Computed properties of Mg2LaSmCu4 (P-3m1)

Mg2LaSmCu4 was built from MgLaCu2 (P63/mmc) by making a 2 + 2 superlattice of La and Sm (0001) planes.

Method
Our DFT code relaxed the cell in PBEsol, with our DFT code's soft PAW datasets, plane waves to 420 eV, Gaussian smearing of 0.1 eV. That geometry also served for the hybrid HSE06 (our DFT code). A copy was also relaxed with the machine-learned potential SevenNet-0.

Computing times, on virtual CPUs of a shared AMD EPYC server
Method | k-points | One run
PBEsol (our DFT code) | 8×8×2 | 82 s on 6 CPUs
HISS (our DFT code) | 8×8×2 | 14 min on 16 CPUs
HSE06 (our DFT code) | 8×8×2 | 13 min on 16 CPUs
SevenNet-0 | n/a | under 1 s on 1 CPU
One run is the wall time to compute the 16-atom cell from scratch, at fixed geometry with those k-points, plus any analysis of its bands, orbitals and charges, which differs between methods.

PBEsol: Without U the 4f levels lie too near the Fermi level. HSE06: An open 4f shell can settle in one of several states, which need not be the lowest. HSE06 tends to make a metal's bands too wide and its moments too large, so a GGA is often nearer to measurement. Bulk Mg2LaSmCu4 (2 + 2 superlattice) was computed with parallel spins. At its relaxed geometry under PBEsol, one antiparallel start ends within 15 meV per magnetic atom, so the true order is left open.

Properties
Method | Formation energy (eV/atom) | Spin moment per atom (μB) | Volume per atom (Å³) | Bulk modulus (GPa)
PBEsol | −0.111 | 0.76 | 19.54 | n/a
HSE06 | n/a | 0.79 | n/a | n/a
SevenNet-0 | −0.205 | n/a | 20.06 | 63

It has no band gap in PBEsol, and the states at the Fermi level are mainly Sm f. It has none in HISS or HSE06 either. r2SCAN in the program VASP has no result, as it failed a test of convergence.

Stability
At 0 K, SevenNet-0 finds no imaginary vibration in a supercell of 64 atoms.

Structure
Trigonal, P-3m1 (No. 164), with a = 4.571 Å, c = 17.278 Å
Mg 2c (0, 0, 0.2442), 1a (0, 0, 0), 1b (0, 0, 1/2)
Cu 2d (1/3, 2/3, 0.0432), 2d (2/3, 1/3, 0.4608), 2d (1/3, 2/3, 0.2042), 2d (2/3, 1/3, 0.2863)
Sm 2d (2/3, 1/3, 0.1225)
La 2d (1/3, 2/3, 0.3726)